Relaxed structures: Fe7Co

Biaxial strain was applied to Fe7Co in the (001) plane. Positive strain is tensile. The atoms and the rest of the lattice relaxed, so that the only stress is the imposed one.

Fe7Co (Im-3m), -2.4% biaxial strain in the (001) plane, spin-polarized, relaxed in PBEsol (VASP):
{"group": "I4/mmm", "cell": {"a": 5.458, "c": 5.745}, "sites": [["Co", "2a", 0, 0, 0], ["Fe", "2b", 0, 0, 0.5], ["Fe", "4c", 0, 0.5, 0], ["Fe", "8f", 0.25, 0.25, 0.25]]}

Fe7Co (Im-3m), -1.2% biaxial strain in the (001) plane, spin-polarized, relaxed in PBEsol (VASP):
{"group": "I4/mmm", "cell": {"a": 5.525, "c": 5.663}, "sites": [["Co", "2a", 0, 0, 0], ["Fe", "2b", 0, 0, 0.5], ["Fe", "4c", 0, 0.5, 0], ["Fe", "8f", 0.25, 0.25, 0.25]]}

Fe7Co (Im-3m), +1.2% biaxial strain in the (001) plane, spin-polarized, relaxed in PBEsol (VASP):
{"group": "I4/mmm", "cell": {"a": 5.659, "c": 5.529}, "sites": [["Co", "2a", 0, 0, 0], ["Fe", "2b", 0, 0, 0.5], ["Fe", "4c", 0, 0.5, 0], ["Fe", "8f", 0.25, 0.25, 0.25]]}

Fe7Co (Im-3m), +2.4% biaxial strain in the (001) plane, spin-polarized, relaxed in PBEsol (VASP):
{"group": "I4/mmm", "cell": {"a": 5.726, "c": 5.469}, "sites": [["Co", "2a", 0, 0, 0], ["Fe", "2b", 0, 0, 0.5], ["Fe", "4c", 0, 0.5, 0], ["Fe", "8f", 0.25, 0.25, 0.25]]}

Fe7Co (Im-3m), +2.4% biaxial strain in the (001) plane, other dimensions held, spin-polarized, relaxed in PBEsol (VASP):
{"group": "I4/mmm", "cell": {"a": 5.726, "c": 5.592}, "sites": [["Co", "2a", 0, 0, 0], ["Fe", "2b", 0, 0, 0.5], ["Fe", "4c", 0, 0.5, 0], ["Fe", "8f", 0.25, 0.25, 0.25]]}
